Relaxed structures: MgZn3S2Se2

In MgZn3S2Se2, every Zn atom was replaced by Cu or Cd. Each began in the structure of MgZn3S2Se2, and the atoms and the lattice relaxed within its symmetry.

MgZn3S2Se2 (P3m1), relaxed in PBEsol (our DFT code):
{"group": "P3m1", "cell": {"a": 3.937, "c": 12.877}, "sites": [["Mg", "1b", "1/3", "2/3", 0.75], ["S", "1a", 0, 0, 0.8146], ["S", "1b", "1/3", "2/3", 0.5591], ["Se", "1a", 0, 0, 0.3156], ["Se", "1c", "2/3", "1/3", 0.0607], ["Zn", "1a", 0, 0, 0.5052], ["Zn", "1a", 0, 0, 0.9946], ["Zn", "1c", "2/3", "1/3", 0.2502]]}

MgZn3S2Se2 (P3m1), relaxed in PBEsol+D3 (SIESTA):
{"group": "P3m1", "cell": {"a": 3.915, "c": 12.735}, "sites": [["Mg", "1b", "1/3", "2/3", 0.7494], ["S", "1a", 0, 0, 0.8139], ["S", "1b", "1/3", "2/3", 0.5576], ["Se", "1a", 0, 0, 0.3157], ["Se", "1c", "2/3", "1/3", 0.0609], ["Zn", "1a", 0, 0, 0.5066], ["Zn", "1a", 0, 0, 0.9948], ["Zn", "1c", "2/3", "1/3", 0.251]]}

MgCu3S2Se2 (P3m1), relaxed in PBEsol (our DFT code):
{"group": "P3m1", "cell": {"a": 3.774, "c": 12.671}, "sites": [["Cu", "1a", 0, 0, 0.508], ["Cu", "1a", 0, 0, 0.9936], ["Cu", "1c", "2/3", "1/3", 0.2519], ["Mg", "1b", "1/3", "2/3", 0.7421], ["S", "1a", 0, 0, 0.8191], ["S", "1b", "1/3", "2/3", 0.5478], ["Se", "1a", 0, 0, 0.3183], ["Se", "1c", "2/3", "1/3", 0.0692]]}

MgCd3S2Se2 (P3m1), relaxed in PBEsol (our DFT code):
{"group": "P3m1", "cell": {"a": 4.183, "c": 13.635}, "sites": [["Cd", "1a", 0, 0, 0.5142], ["Cd", "1a", 0, 0, 0.9853], ["Cd", "1c", "2/3", "1/3", 0.2498], ["Mg", "1b", "1/3", "2/3", 0.7511], ["S", "1a", 0, 0, 0.8002], ["S", "1b", "1/3", "2/3", 0.5715], ["Se", "1a", 0, 0, 0.3209], ["Se", "1c", "2/3", "1/3", 0.057]]}

MgCd3S2Se2 (P3m1), relaxed in r2SCAN (our DFT code):
{"group": "P3m1", "cell": {"a": 4.21, "c": 13.759}, "sites": [["Cd", "1a", 0, 0, 0.5142], ["Cd", "1a", 0, 0, 0.985], ["Cd", "1c", "2/3", "1/3", 0.2496], ["Mg", "1b", "1/3", "2/3", 0.7506], ["S", "1a", 0, 0, 0.7997], ["S", "1b", "1/3", "2/3", 0.5727], ["Se", "1a", 0, 0, 0.3212], ["Se", "1c", "2/3", "1/3", 0.057]]}

MgCd3S2Se2 (P3m1), relaxed in PBEsol+D3 (SIESTA):
{"group": "P3m1", "cell": {"a": 4.146, "c": 13.479}, "sites": [["Cd", "1a", 0, 0, 0.5139], ["Cd", "1a", 0, 0, 0.986], ["Cd", "1c", "2/3", "1/3", 0.2502], ["Mg", "1b", "1/3", "2/3", 0.7511], ["S", "1a", 0, 0, 0.8003], ["S", "1b", "1/3", "2/3", 0.5705], ["Se", "1a", 0, 0, 0.3206], ["Se", "1c", "2/3", "1/3", 0.0575]]}

MgCd3S2Se2 (P3m1), held on the lattice of MgZn3S2Se2, relaxed in PBEsol (our DFT code):
{"group": "P3m1", "cell": {"a": 3.937, "c": 12.876}, "sites": [["Cd", "1a", 0, 0, 0.5169], ["Cd", "1a", 0, 0, 0.9801], ["Cd", "1c", "2/3", "1/3", 0.2485], ["Mg", "1b", "1/3", "2/3", 0.7543], ["S", "1a", 0, 0, 0.7947], ["S", "1b", "1/3", "2/3", 0.5748], ["Se", "1a", 0, 0, 0.324], ["Se", "1c", "2/3", "1/3", 0.0567]]}
